Relaxed structures: Pd2In3

In Pd2In3, one In atom in 18 (11-fold site) was replaced by Cu, Mo or Sb. All runs used one cell of 30 atoms, in which the atoms and the lattice relaxed.

Cu substituting for In (11-fold site) in Pd2In3 (P-3m1), 1 in 18, relaxed in r2SCAN:
{"group": "P31m", "cell": {"a": 7.862, "c": 11.046}, "sites": [["Cu", "1a", 0, 0, 0.6733], ["In", "1a", 0, 0, 0.1785], ["In", "2b", "1/3", "2/3", 0.1769], ["In", "2b", "1/3", "2/3", 0.6794], ["In", "3c", 0, 0.3243, 0.5122], ["In", "3c", 0, 0.3364, 0.9966], ["In", "3c", 0, 0.6655, 0.3235], ["In", "3c", 0, 0.6895, 0.8154], ["Pd", "1a", 0, 0, 0.4264], ["Pd", "1a", 0, 0, 0.9277], ["Pd", "2b", "1/3", "2/3", 0.4253], ["Pd", "2b", "1/3", "2/3", 0.9238], ["Pd", "3c", 0, 0.6601, 0.573], ["Pd", "3c", 0, 0.6675, 0.0738]]}

Cu substituting for In (11-fold site) in Pd2In3 (P-3m1), 1 in 18, relaxed in PBEsol:
{"group": "P31m", "cell": {"a": 7.815, "c": 10.976}, "sites": [["Cu", "1a", 0, 0, 0.6737], ["In", "1a", 0, 0, 0.179], ["In", "2b", "1/3", "2/3", 0.1771], ["In", "2b", "1/3", "2/3", 0.6797], ["In", "3c", 0, 0.3247, 0.5124], ["In", "3c", 0, 0.3365, 0.9965], ["In", "3c", 0, 0.6655, 0.323], ["In", "3c", 0, 0.6897, 0.8151], ["Pd", "1a", 0, 0, 0.4274], ["Pd", "1a", 0, 0, 0.9285], ["Pd", "2b", "1/3", "2/3", 0.4261], ["Pd", "2b", "1/3", "2/3", 0.9243], ["Pd", "3c", 0, 0.6602, 0.5724], ["Pd", "3c", 0, 0.6676, 0.0729]]}

Mo substituting for In (11-fold site) in Pd2In3 (P-3m1), 1 in 18, spin-polarized, relaxed in r2SCAN:
{"group": "P31m", "cell": {"a": 7.884, "c": 11.077}, "sites": [["In", "1a", 0, 0, 0.8263], ["In", "2b", "1/3", "2/3", 0.3214], ["In", "2b", "1/3", "2/3", 0.8229], ["In", "3c", 0, 0.3305, 0.4918], ["In", "3c", 0, 0.3347, 0.0024], ["In", "3c", 0, 0.6659, 0.6759], ["In", "3c", 0, 0.678, 0.1796], ["Mo", "1a", 0, 0, 0.3282], ["Pd", "1a", 0, 0, 0.0774], ["Pd", "1a", 0, 0, 0.5811], ["Pd", "2b", "1/3", "2/3", 0.0758], ["Pd", "2b", "1/3", "2/3", 0.5739], ["Pd", "3c", 0, 0.666, 0.9248], ["Pd", "3c", 0, 0.6696, 0.4252]]}

Mo substituting for In (11-fold site) in Pd2In3 (P-3m1), 1 in 18, spin-polarized, relaxed in PBEsol:
{"group": "P31m", "cell": {"a": 7.841, "c": 10.969}, "sites": [["In", "1a", 0, 0, 0.1734], ["In", "2b", "1/3", "2/3", 0.1775], ["In", "2b", "1/3", "2/3", 0.6792], ["In", "3c", 0, 0.334, 0.5113], ["In", "3c", 0, 0.3346, 0.9975], ["In", "3c", 0, 0.6664, 0.3238], ["In", "3c", 0, 0.6808, 0.8189], ["Mo", "1a", 0, 0, 0.6699], ["Pd", "1a", 0, 0, 0.4213], ["Pd", "1a", 0, 0, 0.9195], ["Pd", "2b", "1/3", "2/3", 0.4272], ["Pd", "2b", "1/3", "2/3", 0.9247], ["Pd", "3c", 0, 0.6661, 0.074], ["Pd", "3c", 0, 0.6766, 0.5741]]}

Sb substituting for In (11-fold site) in Pd2In3 (P-3m1), 1 in 18, relaxed in r2SCAN:
{"group": "P31m", "cell": {"a": 7.908, "c": 11.116}, "sites": [["In", "1a", 0, 0, 0.1748], ["In", "2b", "1/3", "2/3", 0.1767], ["In", "2b", "1/3", "2/3", 0.6761], ["In", "3c", 0, 0.3319, 0.0011], ["In", "3c", 0, 0.3386, 0.498], ["In", "3c", 0, 0.6583, 0.8247], ["In", "3c", 0, 0.6681, 0.3231], ["Pd", "1a", 0, 0, 0.4211], ["Pd", "1a", 0, 0, 0.9246], ["Pd", "2b", "1/3", "2/3", 0.4233], ["Pd", "2b", "1/3", "2/3", 0.9258], ["Pd", "3c", 0, 0.667, 0.0758], ["Pd", "3c", 0, 0.673, 0.5766], ["Sb", "1a", 0, 0, 0.6773]]}

Sb substituting for In (11-fold site) in Pd2In3 (P-3m1), 1 in 18, relaxed in PBEsol:
{"group": "P31m", "cell": {"a": 7.867, "c": 11.039}, "sites": [["In", "1a", 0, 0, 0.1755], ["In", "2b", "1/3", "2/3", 0.1771], ["In", "2b", "1/3", "2/3", 0.6766], ["In", "3c", 0, 0.3321, 0.001], ["In", "3c", 0, 0.3383, 0.4982], ["In", "3c", 0, 0.6588, 0.8242], ["In", "3c", 0, 0.6678, 0.3227], ["Pd", "1a", 0, 0, 0.4224], ["Pd", "1a", 0, 0, 0.9253], ["Pd", "2b", "1/3", "2/3", 0.4243], ["Pd", "2b", "1/3", "2/3", 0.9268], ["Pd", "3c", 0, 0.6672, 0.0749], ["Pd", "3c", 0, 0.673, 0.5757], ["Sb", "1a", 0, 0, 0.6771]]}
